Relaxed structures: Hg2ClI

In Hg2ClI, every Cl atom was replaced by F or Br. Each began in the structure of Hg2ClI, and the atoms and the lattice relaxed within its symmetry.

Hg2ClI (I4mm), relaxed in r2SCAN (VASP):
{"group": "I4mm", "cell": {"a": 4.853, "c": 11.353}, "sites": [["Cl", "2a", 0, 0, 0.6629], ["Hg", "2a", 0, 0, 0.1089], ["Hg", "2a", 0, 0, 0.8797], ["I", "2a", 0, 0, 0.3486]]}

Hg2ClI (I4mm), relaxed in PBEsol (VASP):
{"group": "I4mm", "cell": {"a": 4.707, "c": 11.241}, "sites": [["Cl", "2a", 0, 0, 0.6598], ["Hg", "2a", 0, 0, 0.11], ["Hg", "2a", 0, 0, 0.8788], ["I", "2a", 0, 0, 0.3515]]}

Hg2ClI (I4mm), relaxed in rev-vdW-DF2 (CP2K):
{"group": "I4mm", "cell": {"a": 4.767, "c": 11.474}, "sites": [["Cl", "2a", 0, 0, 0.6596], ["Hg", "2a", 0, 0, 0.1096], ["Hg", "2a", 0, 0, 0.8786], ["I", "2a", 0, 0, 0.3523]]}

Hg2FI (I4mm), unstable to distortion according to a learned potential, relaxed in PBEsol (VASP):
{"group": "I4mm", "cell": {"a": 4.626, "c": 10.848}, "sites": [["F", "2a", 0, 0, 0.6734], ["Hg", "2a", 0, 0, 0.1055], ["Hg", "2a", 0, 0, 0.8678], ["I", "2a", 0, 0, 0.3534]]}

Hg2FI (I4mm), unstable to distortion according to a learned potential, relaxed in rev-vdW-DF2 (CP2K):
{"group": "I4mm", "cell": {"a": 4.707, "c": 10.921}, "sites": [["F", "2a", 0, 0, 0.6693], ["Hg", "2a", 0, 0, 0.1062], ["Hg", "2a", 0, 0, 0.8655], ["I", "2a", 0, 0, 0.3589]]}

Hg2BrI (I4mm), relaxed in r2SCAN (VASP):
{"group": "I4mm", "cell": {"a": 4.912, "c": 11.532}, "sites": [["Br", "2a", 0, 0, 0.6587], ["Hg", "2a", 0, 0, 0.1102], ["Hg", "2a", 0, 0, 0.8837], ["I", "2a", 0, 0, 0.3473]]}

Hg2BrI (I4mm), relaxed in rev-vdW-DF2 (CP2K):
{"group": "I4mm", "cell": {"a": 4.812, "c": 11.671}, "sites": [["Br", "2a", 0, 0, 0.6553], ["Hg", "2a", 0, 0, 0.1109], ["Hg", "2a", 0, 0, 0.8827], ["I", "2a", 0, 0, 0.3511]]}

Hg2BrI (I4mm), held on the lattice of Hg2ClI, relaxed in r2SCAN (VASP):
{"group": "I4mm", "cell": {"a": 4.853, "c": 11.351}, "sites": [["Br", "2a", 0, 0, 0.6551], ["Hg", "2a", 0, 0, 0.1114], ["Hg", "2a", 0, 0, 0.8827], ["I", "2a", 0, 0, 0.3508]]}

Hg2BrI (I4mm), held on the lattice of Hg2ClI, relaxed in PBEsol (VASP):
{"group": "I4mm", "cell": {"a": 4.707, "c": 11.241}, "sites": [["Br", "2a", 0, 0, 0.6517], ["Hg", "2a", 0, 0, 0.1126], ["Hg", "2a", 0, 0, 0.8817], ["I", "2a", 0, 0, 0.354]]}

Hg2BrI (I4mm), held on the lattice of Hg2ClI, relaxed in rev-vdW-DF2 (CP2K):
{"group": "I4mm", "cell": {"a": 4.766, "c": 11.476}, "sites": [["Br", "2a", 0, 0, 0.652], ["Hg", "2a", 0, 0, 0.112], ["Hg", "2a", 0, 0, 0.8817], ["I", "2a", 0, 0, 0.3543]]}
